Monoclinic K4NiV2O6 from first principles

The starting structure is that of K4Ni3O6 (C2/m), with the Ni on one of its sites replaced by V.

Method
VASP relaxed the atoms and the lattice in PBE+U, with PBE PAW potentials (O, K_sv, V_pv, Ni_pv), a 520 eV cutoff, Gaussian smearing of 0.05 eV, U = 3.25 eV on V d, U = 6.2 eV on Ni d and 4×3×4 k-points along the computed cell's own vectors. r2SCAN was run once at that geometry, with no U, from the same starting spins. The spins are collinear and spin–orbit coupling is left out, so no moment has an orbital part. An atom's moment is the part within a sphere round it, so the atoms' moments needn't add up to the cell's. In a test, such moments on V to Ni lay typically 0.2 to 0.4 μB from measured ordered moments. In a test, a search of spin orders like the one below ended with antiparallel spins for three in four known antiferromagnets, and with parallel ones for seven in eight ferromagnets.

Computing times, on virtual CPUs of a shared Intel Xeon server
Method | k-points | Work | Runs | Total CPU time
PBE+U (VASP) | 4×3×4 | 1 cell of 26 atoms, relaxed | 15 | 51 h
r2SCAN (VASP) | 4×3×4 | 1 cell of 26 atoms, fixed geometry | 1 | 4.5 h
A total includes any relaxation, mostly from another method's geometry, and further runs for band edges, spin states, other properties or references, whose cells and meshes can differ.

A machine-learned potential finds that the relaxed structure, once disturbed, distorts and gains about 38 meV per atom or more. The PBE+U formation energy is against the pure elements, each relaxed by the same method but with no U on V or Ni. It includes the fitted corrections of Wang et al. (2021) that the Materials Project uses: −0.687 eV for each O, −1.700 eV for each V and −2.541 eV for each Ni. In a test on known compounds, such values lay typically 0.05 eV per atom from measured enthalpies, and over 0.18 in one case of ten. It doesn't show whether the crystal is stable against other compounds.

Structure
The crystal is monoclinic (C2/m). Its 26-atom cell in POSCAR format:
K4NiV2O6
1.0
0 -6.4094 0
9.3008 0 0.0727
4.5574 -3.2047 8.2478
O K V Ni
12 8 4 2
Direct
0.8727 0.0118 0.8356
0.2917 0.0118 0.8356
0.6273 0.4882 0.1644
0.2083 0.4882 0.1644
0.0477 0.25 0.5
0.4523 0.25 0.5
0.3727 0.5118 0.8356
0.7917 0.5118 0.8356
0.1273 0.9882 0.1644
0.7083 0.9882 0.1644
0.5477 0.75 0.5
0.9523 0.75 0.5
0.8134 0.4742 0.3732
0.6866 0.0258 0.6268
0.5453 0.1954 0.9094
0.9547 0.3046 0.0906
0.3134 0.9742 0.3732
0.1866 0.5258 0.6268
0.0453 0.6954 0.9094
0.4547 0.8046 0.0906
0.6624 0.628 0.6752
0.8376 0.872 0.3248
0.1624 0.128 0.6752
0.3376 0.372 0.3248
0 0 0
0.5 0.5 0

Spin moments in μB, in the same order of atoms:
PBE+U: 0.08 0.08 −0.08 −0.08 0.00 0.00 −0.08 −0.08 0.08 0.08 0.00 0.00 0.00 0.00 0.00 0.00 0.00 0.00 0.00 0.00 1.73 −1.73 −1.73 1.73 1.70 −1.70
r2SCAN: 0.14 0.14 −0.14 −0.14 0.00 0.00 −0.14 −0.14 0.14 0.14 0.00 0.00 0.00 0.00 0.00 0.00 0.00 0.00 0.00 0.00 1.55 −1.55 −1.55 1.55 1.22 −1.23

Results
Property | Method and value
Net spin moment of the 26-atom cell | PBE+U gives 0.00 μB, r2SCAN gives 0.01 μB
Formation energy | PBE+U gives −1.748 eV/atom
Volume | PBE+U gives 18.83 Å³ per atom

In PBE+U the state given has antiparallel spins that cancel, and a gap at the computed k-points. Its spins started with sizes of 3 μB on V and 3 μB on Ni. The cell was doubled to hold this order. The crystal was first relaxed from a start with parallel spins, and two other patterns of signs were then tried at that geometry. The lower lay 30 meV per atom of Ni or V below the first state, so it was relaxed in its turn and is the one given. The first had parallel spins, with a net moment of 6.32 μB for this cell. An order that wasn't tried may lie lower. The relaxation kept the symmetry of the atoms and their starting spins. Any distortions of under 0.02 Å were then averaged out.